Relaxed structures: ScGe2SbS5

In a sheet of ScGe2SbS5, every Sc atom was replaced by Ga or In. Each began in the structure of ScGe2SbS5, and the atoms and the in-plane lattice relaxed within its symmetry.

A sheet of ScGe2SbS5, relaxed in PBE:
9
Lattice="3.8396 0 0 -1.9198 3.3252 0 0 0 25.6999" pbc="T T F"
S 1.92 1.108 6.603
Sc 0 0 7.752
S 0 2.217 9.447
Ge 1.92 1.108 11.054
S 0 0 12.605
Ge 0 2.217 14.205
S 1.92 1.108 15.744
Sb 0 0 17.626
S 0 2.217 19.084

A sheet of GaGe2SbS5, unstable to distortion according to a learned potential, relaxed in PBE:
9
Lattice="3.7856 0 0 -1.8928 3.2785 0 0 0 25.4879" pbc="T T F"
S 1.893 1.093 6.599
Ga 0 0 7.653
S 0 2.186 9.356
Ge 1.893 1.093 10.871
S 0 0 12.464
Ge 0 2.186 14.05
S 1.893 1.093 15.616
Sb 0 0 17.511
S 0 2.186 19

A sheet of InGe2SbS5, unstable to distortion according to a learned potential, relaxed in PBE:
9
Lattice="3.8728 0 0 -1.9364 3.354 0 0 0 25.6953" pbc="T T F"
S 1.936 1.118 6.511
In 0 0 7.726
S 0 2.236 9.532
Ge 1.936 1.118 11.063
S 0 0 12.623
Ge 0 2.236 14.197
S 1.936 1.118 15.735
Sb 0 0 17.598
S 0 2.236 19.043

A sheet of GaGe2SbS5, held on the lattice of ScGe2SbS5, relaxed in PBE:
9
Lattice="3.8396 0 0 -1.9198 3.3252 0 0 0 25.6999" pbc="T T F"
S 1.92 1.108 6.782
Ga 0 0 7.813
S 0 2.217 9.511
Ge 1.92 1.108 10.999
S 0 0 12.577
Ge 0 2.217 14.145
S 1.92 1.108 15.695
Sb 0 0 17.568
S 0 2.217 19.03
